Relaxed structures: Mn2CdSi

The amount of In in Mn2CdSi was varied, by putting it in place of one Si atom in cells of 32 and 16 atoms. In each cell the atoms and the lattice relaxed.

In substituting for Si in Mn2CdSi (P4/mmm), 12.5% In, spin-polarized, relaxed in PBEsol (VASP):
{"group": "I4/mmm", "cell": {"a": 7.834, "c": 14.365}, "sites": [["Cd", "4d", 0, 0.5, 0.25], ["Cd", "4e", 0, 0, 0.2421], ["Cd", "8f", 0.25, 0.25, 0.25], ["In", "2a", 0, 0, 0], ["Mn", "16n", 0, 0.2451, 0.3947], ["Mn", "16n", 0, 0.2708, 0.1052], ["Si", "2b", 0, 0, 0.5], ["Si", "4c", 0, 0.5, 0], ["Si", "8h", 0.2453, 0.2453, 0.5]]}

In substituting for Si in Mn2CdSi (P4/mmm), 25% In, spin-polarized, relaxed in PBEsol (VASP):
{"group": "I4/mmm", "cell": {"a": 5.639, "c": 14.162}, "sites": [["Cd", "4d", 0, 0.5, 0.25], ["Cd", "4e", 0, 0, 0.2413], ["In", "2a", 0, 0, 0], ["Mn", "16m", 0.2327, 0.2327, 0.3925], ["Si", "2b", 0, 0, 0.5], ["Si", "4c", 0, 0.5, 0]]}
